Relaxed structures: MgPt2Pd8

One point defect at a time was put into MgPt2Pd8: Pd vacancy (site 4 of 4); Pt vacancy; Pd-on-Pt antisite. The perfect cell has 33 atoms. Its lattice was held, and the atoms relaxed.

MgPt2Pd8 (P-1), relaxed in r2SCAN:
{"group": "P-1", "cell": {"a": 3.933, "b": 6.164, "c": 7.324, "alpha": 75.53, "beta": 74.43, "gamma": 90.0}, "sites": [["Mg", "1a", 0, 0, 0], ["Pd", "2i", 0.0904, 0.4506, 0.8194], ["Pd", "2i", 0.1821, 0.9096, 0.6361], ["Pd", "2i", 0.3644, 0.8205, 0.2706], ["Pd", "2i", 0.455, 0.2717, 0.0898], ["Pt", "2i", 0.2749, 0.3673, 0.4505]]}

MgPt2Pd8 (P-1), relaxed in PBEsol:
{"group": "P-1", "cell": {"a": 3.904, "b": 6.127, "c": 7.268, "alpha": 104.56, "beta": 105.58, "gamma": 90.0}, "sites": [["Mg", "1a", 0, 0, 0], ["Pd", "2i", 0.0905, 0.452, 0.1811], ["Pd", "2i", 0.1819, 0.9102, 0.3641], ["Pd", "2i", 0.3644, 0.8191, 0.7284], ["Pd", "2i", 0.4549, 0.2722, 0.9098], ["Pt", "2i", 0.2744, 0.3663, 0.549]]}

A neutral Pd vacancy (site 4 of 4) in MgPt2Pd8 (P-1), 33-atom cell, relaxed in r2SCAN:
32
Lattice="1.6145 3.9327 -5.9491 -7.0547 -1.9664 -0.018 -1.6145 7.8654 5.9491" pbc="T T T"
Pd -1.1 3.89 -5.409
Pd -3.834 3.905 -4.88
Pd 0.533 5.885 -4.325
Pt -2.132 1.956 -3.773
Pt -2.151 5.887 -3.771
Pd -4.91 1.93 -3.28
Pd -0.519 3.87 -2.725
Pd -0.543 7.881 -2.682
Pt -3.264 3.924 -2.192
Pd -5.979 -0.014 -1.653
Pd -5.982 3.924 -1.634
Pd -1.611 1.946 -1.066
Pd -1.614 5.905 -1.078
Pd -1.631 9.847 -1.071
Pd -4.35 1.957 -0.542
Pd -4.352 5.914 -0.547
Pd -4.356 9.826 -0.549
Mg -0.005 3.926 -0.005
Mg -0.027 7.927 0.033
Mg -0.04 11.744 0.042
Pd -2.72 3.929 0.526
Pd -2.686 7.918 0.528
Pd -5.443 3.948 1.061
Pd -5.449 7.877 1.073
Pd -1.07 5.915 1.604
Pt -3.759 5.921 2.155
Pd -6.5 1.965 2.669
Pd -6.505 5.934 2.654
Pd -2.133 7.909 3.228
Pt -4.89 3.939 3.755
Pt -4.889 7.867 3.758
Pd -7.603 3.955 4.309

A neutral Pd vacancy (site 4 of 4) in MgPt2Pd8 (P-1), 33-atom cell, relaxed in PBEsol:
32
Lattice="1.6081 3.9041 -5.9124 -7.0012 -1.952 -0.0109 -1.6081 7.8081 5.9124" pbc="T T T"
Pd -1.089 3.867 -5.379
Pd -3.796 3.88 -4.842
Pd 0.532 5.844 -4.297
Pt -2.113 1.944 -3.756
Pt -2.134 5.845 -3.752
Pd -4.864 1.923 -3.243
Pd -0.514 3.848 -2.715
Pd -0.538 7.82 -2.671
Pt -3.234 3.897 -2.169
Pd -5.928 -0.014 -1.644
Pd -5.932 3.899 -1.618
Pd -1.6 1.933 -1.07
Pd -1.607 5.863 -1.076
Pd -4.314 1.945 -0.533
Pd -4.319 5.868 -0.535
Pd -4.322 9.755 -0.536
Mg -0.003 3.898 -0.007
Mg -0.03 7.873 0.04
Mg -0.042 11.653 0.045
Pd -2.698 3.901 0.522
Pd -2.671 7.855 0.525
Pd -5.398 3.917 1.068
Pd -5.399 7.819 1.08
Pd -1.067 5.87 1.6
Pt -3.736 5.875 2.141
Pd -6.452 1.95 2.666
Pd -6.456 5.886 2.658
Pd -2.123 7.848 3.203
Pt -4.857 3.907 3.743
Pt -4.856 7.811 3.744
Pd -7.547 3.922 4.287
Pd -3.234 5.868 4.836

A neutral Pt vacancy in MgPt2Pd8 (P-1), 33-atom cell, relaxed in r2SCAN:
32
Lattice="1.6145 3.9327 -5.9491 -7.0547 -1.9664 -0.018 -1.6145 7.8654 5.9491" pbc="T T T"
Pd -1.102 3.923 -5.415
Pd -3.791 3.88 -4.858
Pd 0.542 5.868 -4.331
Pt -2.165 5.881 -3.773
Pd -4.859 1.945 -3.261
Pd -0.596 3.892 -2.702
Pd -0.543 7.866 -2.69
Pt -3.278 3.914 -2.203
Pd -5.995 -0.013 -1.624
Pd -5.967 3.922 -1.627
Pd -1.664 1.962 -1.15
Pd -1.604 5.882 -1.082
Pd -4.348 1.946 -0.541
Pd -4.336 5.922 -0.538
Pd -4.329 9.825 -0.515
Mg -0.002 0.002 -0.005
Mg -7.049 1.934 -0.01
Mg -7.033 5.93 -0.014
Pd -2.714 3.917 0.522
Pd -2.695 7.888 0.532
Pd -5.437 3.937 1.066
Pd -5.396 7.913 1.082
Pd -1.076 5.908 1.612
Pd -1.111 9.856 1.625
Pt -3.773 5.922 2.168
Pd -6.502 1.957 2.674
Pd -6.521 5.928 2.661
Pd -2.206 7.908 3.228
Pt -4.891 3.949 3.756
Pt -4.894 7.869 3.756
Pd -7.588 3.954 4.317
Pd -3.23 5.919 4.866

A neutral Pt vacancy in MgPt2Pd8 (P-1), 33-atom cell, relaxed in PBEsol:
32
Lattice="1.6081 3.9041 -5.9124 -7.0012 -1.952 -0.0109 -1.6081 7.8081 5.9124" pbc="T T T"
Pd -1.092 3.893 -5.382
Pd -3.754 3.854 -4.818
Pd 0.537 5.829 -4.301
Pt -2.145 5.838 -3.753
Pd -4.819 1.934 -3.229
Pd -0.584 3.867 -2.694
Pd -0.538 7.808 -2.68
Pt -3.246 3.885 -2.182
Pd -5.942 -0.012 -1.615
Pd -5.919 3.894 -1.616
Pd -1.648 1.947 -1.147
Pd -1.598 5.841 -1.081
Pd -4.31 1.934 -0.533
Pd -4.304 5.874 -0.529
Pd -4.296 9.756 -0.505
Mg -0.004 0.003 -0.005
Mg -6.995 1.921 -0.004
Mg -6.983 5.885 -0.005
Pd -2.694 3.89 0.518
Pd -2.683 7.83 0.532
Pd -5.391 3.907 1.072
Pd -5.355 7.855 1.088
Pd -1.073 5.864 1.606
Pd -1.11 9.782 1.618
Pt -3.749 5.877 2.154
Pd -6.453 1.944 2.672
Pd -6.47 5.881 2.66
Pd -2.189 7.847 3.202
Pt -4.857 3.919 3.745
Pt -4.857 7.815 3.74
Pd -7.532 3.924 4.294
Pd -3.217 5.874 4.833

A neutral Pd-on-Pt antisite in MgPt2Pd8 (P-1), 33-atom cell, relaxed in r2SCAN:
33
Lattice="1.6145 3.9327 -5.9491 -7.0547 -1.9664 -0.018 -1.6145 7.8654 5.9491" pbc="T T T"
Mg -5.437 1.967 -5.964
Pd 0.543 5.895 -4.328
Pd -2.162 1.965 -3.779
Pt -2.157 5.892 -3.773
Pd -4.898 1.963 -3.276
Pd -0.554 3.932 -2.681
Pd -0.547 7.867 -2.684
Pt -3.286 3.936 -2.195
Pd -5.988 -0.004 -1.634
Pd -5.978 3.937 -1.629
Pd -5.981 7.865 -1.631
Pd -1.623 1.969 -1.075
Pd -1.615 5.896 -1.075
Pd -1.621 9.835 -1.069
Pd -4.339 1.964 -0.554
Pd -4.34 5.905 -0.546
Mg -7.052 1.963 -0.017
Mg -7.051 5.902 -0.018
Pd -2.711 0.004 0.528
Pd -2.713 3.932 0.531
Pd -2.705 7.864 0.529
Pd -5.436 -0.002 1.054
Pd -5.432 3.932 1.057
Pd -5.431 7.865 1.055
Pd -1.071 5.899 1.614
Pd -1.071 9.836 1.617
Pt -3.771 5.907 2.178
Pd -6.507 1.967 2.667
Pd -6.514 5.901 2.66
Pd -2.165 7.865 3.266
Pt -4.896 3.936 3.752
Pt -4.902 7.861 3.756
Pd -5.959 5.894 5.394

A neutral Pd-on-Pt antisite in MgPt2Pd8 (P-1), 33-atom cell, relaxed in PBEsol:
33
Lattice="1.6081 3.9041 -5.9124 -7.0012 -1.952 -0.0109 -1.6081 7.8081 5.9124" pbc="T T T"
Mg -5.391 1.952 -5.92
Pd 0.539 5.853 -4.299
Pd -2.143 1.951 -3.756
Pt -2.139 5.85 -3.753
Pd -4.855 1.95 -3.243
Pd -0.547 3.903 -2.672
Pd -0.542 7.809 -2.675
Pt -3.255 3.906 -2.173
Pd -5.936 -0.004 -1.621
Pd -5.928 3.907 -1.616
Pd -5.931 7.808 -1.618
Pd -1.613 1.954 -1.075
Pd -1.607 5.853 -1.074
Pd -1.613 9.763 -1.068
Pd -4.305 1.95 -0.542
Pd -4.306 5.86 -0.536
Pd -4.311 9.757 -0.543
Mg -6.998 1.949 -0.01
Mg -6.999 5.859 -0.011
Pd -2.693 0.002 0.525
Pd -2.693 3.903 0.527
Pd -2.689 7.808 0.526
Pd -5.391 -0.001 1.06
Pd -5.388 3.904 1.063
Pd -5.388 7.808 1.061
Pd -1.069 5.856 1.608
Pd -1.07 9.764 1.61
Pt -3.747 5.863 2.161
Pd -6.458 1.952 2.665
Pd -6.464 5.857 2.658
Pd -2.152 7.808 3.239
Pt -4.861 3.907 3.74
Pt -4.865 7.805 3.741
